Computed properties of Sn4Hg2SeS2Te3 (Pm)

Sn4Hg2SeS2Te3 was modelled from Sn4Ge2S3Te3 (Pm; itself made from Sn2GeTe3 by substitution) by replacing Ge by Hg, then replacing 33.3% of the S by Se in an ordered pattern.

HSE06: hybrid DFT (VASP), gave the structure
G0W0@r2SCAN: many-body GW (VASP), at the HSE06 geometry

Computing times, on virtual CPUs of a shared Intel Xeon server
Method | k-points | One run
HSE06 (VASP) | 2×3×1 | 5.1 min on 2 CPUs
r2SCAN (VASP) | 4×6×3 | 3.8 min on 4 CPUs
SCAN+rVV10 (VASP) | 4×6×3 | 9 min on 2 CPUs
mBJ (VASP) | 4×6×3 | 43 min on 2 CPUs
PBE0-1/3 (VASP) | 2×3×2 | 2.4 min on 12 CPUs
G0W0@r2SCAN (VASP) | 2×3×2 | 24 min on 16 CPUs
One run is the wall time to compute the 12-atom cell from scratch, at fixed geometry with those k-points, plus any analysis of its bands, orbitals and charges, which differs between methods. Semilocal runs correct the energies, forces and stresses of HSE06 (VASP) for a coarse k-mesh, and a single run's time leaves them out.

The G0W0@r2SCAN k-mesh misses a band edge, which was reached by a step of 0.37 eV along the r2SCAN bands. Spin-orbit coupling is left out of the properties listed below, though the crystal holds Hg and Te. The formation energy's elemental references include the S8 molecule. Optical values are for the mean permittivity over polarisations, from direct transitions, broadened by 0.1 eV or more, and lack excitons, local fields and phonons. They have a k-mesh of their own, which can leave them a few per cent off. For G0W0@r2SCAN they come from the transitions of r2SCAN, all moved by the difference between the direct gaps, which can jump by a few tenths of an eV where that gap changes its k-point or its bands. For HSE06 they come from its own bands, often on a coarser mesh. The onset of absorption is not the band gap. In tests on known crystals, it was typically 23% too low in PBEsol and 8% too low in r2SCAN, but 9% too high with the hybrid HSE06. The HSE06 k-mesh is coarse, which can put its gap about 0.1 eV off.

The crystal is monoclinic, Pm (No. 6), with a = 7.638 Å, b = 4.390 Å, c = 11.129 Å, β = 102.8°. Its sites are Se 1b (0.698, 1/2, 0.6942); S 1a (0.996, 0, 0.0226), 1a (0.209, 0, 0.7118); Hg 1a (0.120, 0, 0.4775), 1b (0.628, 1/2, 0.4518); Sn 1b (0.883, 1/2, 0.1428), 1a (0.566, 0, 0.8129), 1a (0.334, 0, 0.1540), 1b (0.084, 1/2, 0.8252); Te 1a (0.761, 0, 0.3377), 1b (0.250, 1/2, 0.3576), 1b (0.473, 1/2, 0.0119).

Band gap (eV): HSE06 gives 0.74, G0W0@r2SCAN gives 0.73
Formation energy (eV/atom): HSE06 gives −0.269
Volume per atom (Å³): HSE06 gives 30.32
Onset of strong absorption (10 per μm), in eV: HSE06 gives 1.52, G0W0@r2SCAN gives 1.39

In HSE06 the gap is indirect. PBE0-1/3 typically makes a semiconductor's gap 1.1 eV too wide. The hybrid PBE0-1/3 in the program VASP disagrees on the band gap, giving 1.66 eV. PBEsol in the program VASP disagrees on the band gap, giving 0.26 eV.

At 0 K, the machine-learned potential PET-MAD-S 1.6 finds no imaginary vibration in a supercell of 24 atoms.